Crystal record: Pb3MgS4 (R-3m)

This crystal was derived from Pb3HgS4 (R-3m; itself made from Pb3CdSe4 by substitution) by replacing Hg by Mg.

Method
The geometry is from PBEsol (VASP, 450 eV cutoff) under symmetry constraints. Single-point runs followed with r2SCAN (VASP) and all-electron PBE (FLEUR). Values from the machine-learned potential PET-MAD-S 1.6 follow a separate relaxation.

Computing times, on virtual CPUs of a shared server
Method | k-points | One run
PBEsol (VASP) | 8×8×8 | not given
PBE (FLEUR) | 8×8×8 | 8.4 min on 2 CPUs
r2SCAN (VASP) | 8×8×8 | not given
PET-MAD-S 1.6 | n/a | under 1 s on 1 CPU
One run is the wall time to compute the 8-atom cell from scratch, at fixed geometry with those k-points, plus any analysis of its bands, orbitals and charges, which differs between methods.

Spin-orbit coupling is left out of the properties listed below, though the crystal holds Pb. The formation energy's elemental references include the S8 molecule.

Properties
Property | Method and value
Band gap (eV) | PBEsol gives 0.20, r2SCAN gives 0.55, PBE gives 0.31
Formation energy (eV/atom) | PBEsol gives −0.741, PET-MAD-S 1.6 gives −0.914
Volume per atom (Å³) | PBEsol gives 23.62, PET-MAD-S 1.6 gives 24.41
Bulk modulus (GPa) | PET-MAD-S 1.6 gives 60

Stability
At 0 K, PET-MAD-S 1.6 finds no imaginary vibration in a supercell of 32 atoms.

Structure
The crystal is trigonal (R-3m). Its primitive cell in POSCAR format:
Pb3MgS4
1.0
-4.0368 0 0
2.0184 -3.496 0
2.0184 1.1653 13.3917
S Mg Pb
4 1 3
Direct
0.7546 0.8773 0.6319
0.2662 0.6331 0.8993
0.7338 0.3669 0.1007
0.2454 0.1227 0.3681
0 0 0
0.4911 0.7455 0.2366
0 0.5 0.5
0.5089 0.2545 0.7634

Mg has 6 S at 2.69 Å; Pb has 6 S at 2.92 to 2.96 Å.